Relaxed structures: YSc4O

In YSc4O, one Y atom in 4 was replaced by In or Ta. All runs used one cell of 24 atoms, in which the atoms and the lattice relaxed.

YSc4O (Cmcm), relaxed in r2SCAN (VASP):
{"group": "Cmcm", "cell": {"a": 5.04, "b": 15.643, "c": 6.417}, "sites": [["O", "4c", 0, 0.4985, 0.75], ["Sc", "4c", 0, 0.0044, 0.75], ["Sc", "4c", 0, 0.1974, 0.75], ["Sc", "8f", 0, 0.4027, 0.0029], ["Y", "4c", 0, 0.2068, 0.25]]}

YSc4O (started in Cmcm), relaxed in PBEsol (VASP) (doubtful: it relaxed to a cell whose proportions differ from the given one's by over 8%):
{"group": "P2_1/m", "cell": {"a": 4.89, "b": 6.373, "c": 8.115, "beta": 107.53}, "sites": [["O", "2e", 0.4991, 0.25, 0.9982], ["Sc", "2e", 0.0024, 0.25, 0.005], ["Sc", "2e", 0.1974, 0.25, 0.3949], ["Sc", "4f", 0.4025, 0.5016, 0.8052], ["Y", "2e", 0.2054, 0.75, 0.4102]]}

YSc4O (started in Cmcm), relaxed in BEEF-vdW (VASP):
{"group": "P2_1/m", "cell": {"a": 5.039, "b": 6.422, "c": 8.192, "beta": 107.9}, "sites": [["O", "2e", 0.4985, 0.25, 0.9971], ["Sc", "2e", 0.0034, 0.25, 0.0068], ["Sc", "2e", 0.1968, 0.25, 0.3938], ["Sc", "4f", 0.4015, 0.5025, 0.803], ["Y", "2e", 0.2056, 0.75, 0.4108]]}

In substituting for Y in YSc4O (Cmcm), 1 in 4, relaxed in r2SCAN (VASP) (doubtful: the cells may differ in a second way, such as a distortion that only some of them made, so their differences needn't come from the stated change):
24
Lattice="5.1065 -0.0011 6.3681 -5.1065 0.0011 6.3681 2.5551 -7.7293 0" pbc="T T T"
Sc 2.522 -7.722 1.396
Y 0.048 -3.18 1.532
Sc 2.6 -4.659 1.638
Sc 0.091 -6.217 3.09
Sc 2.44 -1.51 3.242
O 0.227 -7.718 4.776
Sc 2.442 -7.702 4.776
O 4.551 -7.671 4.776
In 2.553 -4.606 4.776
Sc 0.003 -3.285 4.776
Sc 5.002 -6.185 6.347
Sc 2.44 -1.51 6.31
Sc -2.452 -1.522 6.438
Sc 0.091 -6.217 6.462
O 2.655 -0.019 7.832
Sc 2.6 -4.659 7.914
Y 0.048 -3.18 8.02
O -2.451 -0.018 8.089
Sc 2.522 -7.722 8.156
Sc 2.655 -1.524 9.482
Sc -0.104 -6.184 9.573
Sc 3.009 -7.718 11.144
Y 2.446 -4.548 11.144
Sc -0.166 -2.933 11.144

In substituting for Y in YSc4O (Cmcm), 1 in 4, relaxed in PBEsol (VASP) (doubtful: it relaxed to a cell whose proportions differ from the given one's by over 8%):
24
Lattice="4.8566 -0.0015 6.3403 -4.8566 0.0015 6.3403 2.4308 -7.7155 0" pbc="T T T"
Sc 2.431 -7.708 1.521
Sc 2.43 -4.662 1.634
Y 0.001 -3.141 1.578
Sc 0.056 -6.202 3.148
Sc 2.402 -1.495 3.201
O 0.118 -7.712 4.755
O 4.74 -7.662 4.755
In 2.453 -4.719 4.755
Sc 0.089 -3.153 4.755
Sc -0.003 -0.007 4.755
Sc 2.402 -1.495 6.309
Sc 0.056 -6.202 6.363
Sc 4.808 -6.184 6.363
Sc -2.408 -1.505 6.352
O 0.004 -7.712 7.94
O 4.86 -7.714 7.911
Sc 2.43 -4.662 7.877
Y 0.001 -3.141 7.932
Sc 2.431 -7.708 7.99
Sc -0.048 -6.182 9.488
Sc 2.449 -1.506 9.499
Sc 2.437 -7.687 11.095
Y 2.416 -4.525 11.095
Sc -0.094 -3.05 11.095

In substituting for Y in YSc4O (Cmcm), 1 in 4, relaxed in BEEF-vdW (VASP):
24
Lattice="4.9963 -0.0013 6.3997 -4.9963 0.0013 6.3997 2.5003 -7.7824 0" pbc="T T T"
Sc 2.5 -7.763 1.498
Sc 2.504 -4.711 1.646
Y 0.005 -3.173 1.589
Sc 0.058 -6.242 3.166
Sc 2.46 -1.526 3.234
O 0.196 -7.779 4.8
O 4.772 -7.724 4.8
In 2.522 -4.723 4.8
Sc 0.078 -3.193 4.8
Sc -0.011 -0.009 4.8
Sc 0.058 -6.242 6.433
Sc 4.943 -6.218 6.425
Sc -2.467 -1.537 6.414
Sc 2.46 -1.526 6.366
Sc 2.504 -4.711 7.954
Y 0.005 -3.173 8.011
O -2.487 -0.006 8.028
O 2.51 -0.007 7.971
Sc 2.5 -7.763 8.102
Sc -0.053 -6.216 9.574
Sc 2.529 -1.539 9.585
Sc 2.551 -7.771 11.199
Y 2.472 -4.568 11.199
Sc -0.103 -3.05 11.199

Ta substituting for Y in YSc4O (Cmcm), 1 in 4, relaxed in r2SCAN (VASP):
24
Lattice="4.9971 0.0004 6.3775 -4.9971 -0.0004 6.3775 2.4978 -7.6649 0" pbc="T T T"
Sc 2.493 -7.601 1.521
Y 0.005 -3.127 1.579
Sc 2.503 -4.559 1.661
Sc 0.101 -6.114 3.199
Sc 2.48 -1.565 3.209
Sc 2.46 -7.587 4.783
Ta 2.508 -4.561 4.783
Sc 0.115 -3.204 4.783
O -2.386 -0.021 4.783
O 2.318 -0.048 4.783
Sc 4.886 -6.127 6.348
Sc 0.101 -6.114 6.367
Sc 2.48 -1.565 6.357
Sc -2.466 -1.496 6.409
O 5.003 -7.657 7.933
Sc 2.503 -4.559 7.905
O 0.006 -7.657 8.011
Sc 2.493 -7.601 8.046
Y 0.005 -3.127 7.987
Sc 2.531 -1.496 9.534
Sc -0.111 -6.128 9.596
Y 2.476 -4.543 11.161
Sc -0.133 -3.148 11.161
Sc 0.103 -0.037 11.161

Ta substituting for Y in YSc4O (Cmcm), 1 in 4, relaxed in PBEsol (VASP) (doubtful: it relaxed to a cell whose proportions differ from the given one's by over 8%):
24
Lattice="4.8661 0.0003 6.326 -4.8661 -0.0003 6.326 2.4326 -7.58 0" pbc="T T T"
Sc 2.43 -7.539 1.557
Y 0 -3.079 1.577
Sc 2.433 -4.526 1.667
Sc 0.078 -6.049 3.185
Sc 2.431 -1.535 3.173
Sc 2.405 -7.505 4.744
Ta 2.434 -4.555 4.744
Sc 0.133 -3.129 4.744
O -2.401 -0.02 4.744
O 2.392 -0.033 4.744
Sc 4.781 -6.057 6.296
Sc 0.078 -6.049 6.304
Sc 2.431 -1.535 6.316
Sc -2.424 -1.486 6.352
Sc 2.433 -4.526 7.822
O 0.001 -7.565 7.93
O 4.867 -7.565 7.885
Sc 2.43 -7.539 7.932
Y 0 -3.079 7.911
Sc -0.085 -6.058 9.519
Sc 2.442 -1.486 9.463
Y 2.428 -4.478 11.07
Sc -0.134 -3.127 11.07
Sc 0.041 -0.021 11.07

Ta substituting for Y in YSc4O (Cmcm), 1 in 4, relaxed in BEEF-vdW (VASP):
24
Lattice="4.9991 0.0004 6.3778 -4.9991 -0.0004 6.3778 2.4989 -7.6461 0" pbc="T T T"
Sc 2.496 -7.594 1.557
Y 0.002 -3.106 1.586
Sc 2.502 -4.572 1.673
Sc 0.088 -6.082 3.205
Sc 2.492 -1.58 3.208
Sc 2.464 -7.564 4.783
Ta 2.502 -4.568 4.783
Sc 0.119 -3.149 4.783
O -2.441 -0.018 4.783
O 2.418 -0.038 4.783
Sc 0.088 -6.082 6.362
Sc 4.904 -6.1 6.351
Sc 2.492 -1.58 6.358
Sc -2.484 -1.509 6.406
O 5.001 -7.639 7.943
Sc 2.502 -4.572 7.893
O 0.002 -7.639 8.002
Sc 2.496 -7.594 8.01
Y 0.002 -3.106 7.981
Sc 2.516 -1.508 9.538
Sc -0.095 -6.1 9.593
Y 2.489 -4.528 11.161
Sc -0.129 -3.138 11.161
Sc 0.059 -0.035 11.161
